Relaxed structures: Pb3GeSn2

Biaxial strain was applied to Pb3GeSn2 in the (010) plane. Positive strain is tensile. Indices refer to the conventional cell of the ordered crystal (Imm2). On the cubic axes of the simpler crystal in which Ge and Sn aren't told apart, (010) is of the type {110}. The atoms and the rest of the lattice relaxed, so that the only stress is the imposed one.

Pb3GeSn2 (Imm2), relaxed in PBE (CP2K):
{"group": "Imm2", "cell": {"a": 4.772, "b": 14.287, "c": 6.75}, "sites": [["Ge", "2b", 0, 0.5, 0.4986], ["Pb", "2a", 0, 0, 0.7693], ["Pb", "4d", 0, 0.3405, 0.7404], ["Sn", "4d", 0, 0.1656, 0.5006]]}

Pb3GeSn2 (Imm2), +1.5% biaxial strain in the (010) plane, relaxed in r2SCAN (VASP):
{"group": "Imm2", "cell": {"a": 4.756, "b": 13.877, "c": 6.735}, "sites": [["Ge", "2b", 0, 0.5, 0.5027], ["Pb", "2a", 0, 0, 0.2277], ["Pb", "4d", 0, 0.3407, 0.2578], ["Sn", "4d", 0, 0.1652, 0.502]]}

Pb3GeSn2 (Imm2), +1.5% biaxial strain in the (010) plane, relaxed in PBEsol (VASP):
{"group": "Imm2", "cell": {"a": 4.733, "b": 13.798, "c": 6.701}, "sites": [["Ge", "2b", 0, 0.5, 0.5036], ["Pb", "2a", 0, 0, 0.2277], ["Pb", "4d", 0, 0.3407, 0.2576], ["Sn", "4d", 0, 0.1652, 0.5018]]}

Pb3GeSn2 (Imm2), +1.5% biaxial strain in the (010) plane, relaxed in PBE (CP2K):
{"group": "Imm2", "cell": {"a": 4.843, "b": 14.145, "c": 6.851}, "sites": [["Ge", "2b", 0, 0.5, 0.4975], ["Pb", "2a", 0, 0, 0.7715], ["Pb", "4d", 0, 0.3403, 0.7423], ["Sn", "4d", 0, 0.1651, 0.4982]]}

Pb3GeSn2 (Imm2), +3% biaxial strain in the (010) plane, relaxed in r2SCAN (VASP):
{"group": "Imm2", "cell": {"a": 4.827, "b": 13.758, "c": 6.834}, "sites": [["Ge", "2b", 0, 0.5, 0.5034], ["Pb", "2a", 0, 0, 0.2259], ["Pb", "4d", 0, 0.3404, 0.2563], ["Sn", "4d", 0, 0.1647, 0.504]]}

Pb3GeSn2 (Imm2), +3% biaxial strain in the (010) plane, relaxed in PBEsol (VASP):
{"group": "Imm2", "cell": {"a": 4.803, "b": 13.656, "c": 6.8}, "sites": [["Ge", "2b", 0, 0.5, 0.4954], ["Pb", "2a", 0, 0, 0.7747], ["Pb", "4d", 0, 0.3404, 0.7441], ["Sn", "4d", 0, 0.1646, 0.4959]]}

Pb3GeSn2 (Imm2), +3% biaxial strain in the (010) plane, relaxed in PBE (CP2K):
{"group": "Imm2", "cell": {"a": 4.915, "b": 14.012, "c": 6.953}, "sites": [["Ge", "2b", 0, 0.5, 0.5034], ["Pb", "2a", 0, 0, 0.2264], ["Pb", "4d", 0, 0.3401, 0.2562], ["Sn", "4d", 0, 0.1646, 0.5039]]}

Pb3GeSn2 (Imm2), +4.5% biaxial strain in the (010) plane, relaxed in r2SCAN (VASP):
{"group": "Imm2", "cell": {"a": 4.897, "b": 13.618, "c": 6.934}, "sites": [["Ge", "2b", 0, 0.5, 0.5044], ["Pb", "2a", 0, 0, 0.2237], ["Pb", "4d", 0, 0.3401, 0.2547], ["Sn", "4d", 0, 0.1642, 0.5062]]}

Pb3GeSn2 (Imm2), +4.5% biaxial strain in the (010) plane, relaxed in PBEsol (VASP):
{"group": "Imm2", "cell": {"a": 4.872, "b": 13.474, "c": 6.899}, "sites": [["Ge", "2b", 0, 0.5, 0.5059], ["Pb", "2a", 0, 0, 0.2221], ["Pb", "4d", 0, 0.34, 0.2541], ["Sn", "4d", 0, 0.1637, 0.5069]]}

Pb3GeSn2 (Imm2), +4.5% biaxial strain in the (010) plane, relaxed in PBE (CP2K):
{"group": "Imm2", "cell": {"a": 4.986, "b": 13.874, "c": 7.054}, "sites": [["Ge", "2b", 0, 0.5, 0.5044], ["Pb", "2a", 0, 0, 0.2243], ["Pb", "4d", 0, 0.3399, 0.2547], ["Sn", "4d", 0, 0.1642, 0.5059]]}

Pb3GeSn2 (Imm2), +4.5% biaxial strain in the (010) plane, other dimensions held, relaxed in r2SCAN (VASP):
{"group": "Imm2", "cell": {"a": 4.897, "b": 14.019, "c": 6.934}, "sites": [["Ge", "2b", 0, 0.5, 0.5022], ["Pb", "2a", 0, 0, 0.2269], ["Pb", "4d", 0, 0.3404, 0.2569], ["Sn", "4d", 0, 0.1649, 0.5036]]}

Pb3GeSn2 (Imm2), +4.5% biaxial strain in the (010) plane, other dimensions held, relaxed in PBEsol (VASP):
{"group": "Imm2", "cell": {"a": 4.872, "b": 13.951, "c": 6.899}, "sites": [["Ge", "2b", 0, 0.5, 0.503], ["Pb", "2a", 0, 0, 0.2266], ["Pb", "4d", 0, 0.3403, 0.2568], ["Sn", "4d", 0, 0.1648, 0.5035]]}

Pb3GeSn2 (Imm2), +4.5% biaxial strain in the (010) plane, other dimensions held, relaxed in PBE (CP2K):
{"group": "Imm2", "cell": {"a": 4.986, "b": 14.287, "c": 7.054}, "sites": [["Ge", "2b", 0, 0.5, 0.5021], ["Pb", "2a", 0, 0, 0.2274], ["Pb", "4d", 0, 0.3401, 0.2568], ["Sn", "4d", 0, 0.1649, 0.5034]]}
